Relaxed structures: Ti4Ru

In Ti4Ru, a fraction x of the Ti atoms was replaced by Hf. Every composition used one cell of 10 atoms with 8 of these sites, and the atoms and the lattice relaxed.

Ti4Ru (P-1), relaxed in r2SCAN (VASP):
{"group": "P-1", "cell": {"a": 3.087, "b": 5.326, "c": 5.327, "alpha": 85.23, "beta": 73.16, "gamma": 73.19}, "sites": [["Ru", "1a", 0, 0, 0], ["Ti", "2i", 0.2184, 0.371, 0.1928], ["Ti", "2i", 0.4109, 0.8076, 0.3704]]}

Ti4Ru (P-1), relaxed in PBEsol (Quantum ESPRESSO):
{"group": "P-1", "cell": {"a": 3.05, "b": 5.268, "c": 5.271, "alpha": 85.23, "beta": 73.19, "gamma": 73.17}, "sites": [["Ru", "1a", 0, 0, 0], ["Ti", "2i", 0.216, 0.194, 0.3735], ["Ti", "2i", 0.4099, 0.3729, 0.8067]]}

Hf3Ti5Ru2 (P1), relaxed in PBEsol (Quantum ESPRESSO):
10
Lattice="-3.7762 -3.6623 1.5627 -3.7155 3.6079 -1.5497 0.011 -0.0088 -6.2452" pbc="T T T"
Hf -4.389 1.464 -6.234
Ti -2.031 0.637 -4.694
Ti -5.453 -0.681 -4.609
Hf -3.138 -1.548 -3.127
Ru -7.466 -0.072 -3.105
Ti -4.395 1.5 -3.102
Ti -5.463 -0.679 -1.619
Hf -2.024 0.663 -1.54
Ti -3.088 -1.579 -0.002
Ru -7.455 -0.073 0.007

Hf5Ti3Ru2 (P1), relaxed in PBEsol (Quantum ESPRESSO):
10
Lattice="-3.7079 -3.7748 1.5853 -3.7532 3.8256 -1.5732 0.0105 -0.009 -6.3378" pbc="T T T"
Hf -4.386 1.757 -6.338
Ti -2.124 0.655 -4.752
Hf -5.295 -0.632 -4.735
Hf -3.05 -1.71 -3.152
Ru -0.027 0.01 -3.151
Ti -4.387 1.751 -3.151
Hf -5.34 -0.63 -1.595
Hf -2.133 0.648 -1.568
Ti -3.047 -1.697 -0.01
Ru -0.009 0.009 -0.019

Hf7TiRu2 (P1), relaxed in PBEsol (Quantum ESPRESSO):
10
Lattice="-3.9032 -3.818 1.6098 -3.8511 3.7668 -1.6086 0.0009 0.0018 -6.4324" pbc="T T T"
Ru -7.729 -0.067 -6.417
Hf -4.524 1.602 -6.414
Ti -5.667 -0.684 -4.82
Hf -2.097 0.663 -4.848
Hf -3.234 -1.664 -3.231
Ru -7.729 -0.059 -3.23
Hf -4.542 1.59 -3.234
Hf -5.645 -0.689 -1.61
Hf -2.107 0.66 -1.584
Hf -3.245 -1.65 0.016

Hf4Ru (P-1), relaxed in r2SCAN (VASP):
{"group": "P-1", "cell": {"a": 3.27, "b": 5.749, "c": 5.753, "alpha": 85.33, "beta": 73.5, "gamma": 73.51}, "sites": [["Hf", "2i", 0.2242, 0.3613, 0.1905], ["Hf", "2i", 0.4144, 0.8089, 0.362], ["Ru", "1a", 0, 0, 0]]}

Hf4Ru (P-1), relaxed in PBEsol (Quantum ESPRESSO):
{"group": "P-1", "cell": {"a": 3.236, "b": 5.704, "c": 5.704, "alpha": 85.39, "beta": 73.54, "gamma": 73.53}, "sites": [["Hf", "2i", 0.2225, 0.3632, 0.192], ["Hf", "2i", 0.4143, 0.808, 0.3633], ["Ru", "1a", 0, 0, 0]]}
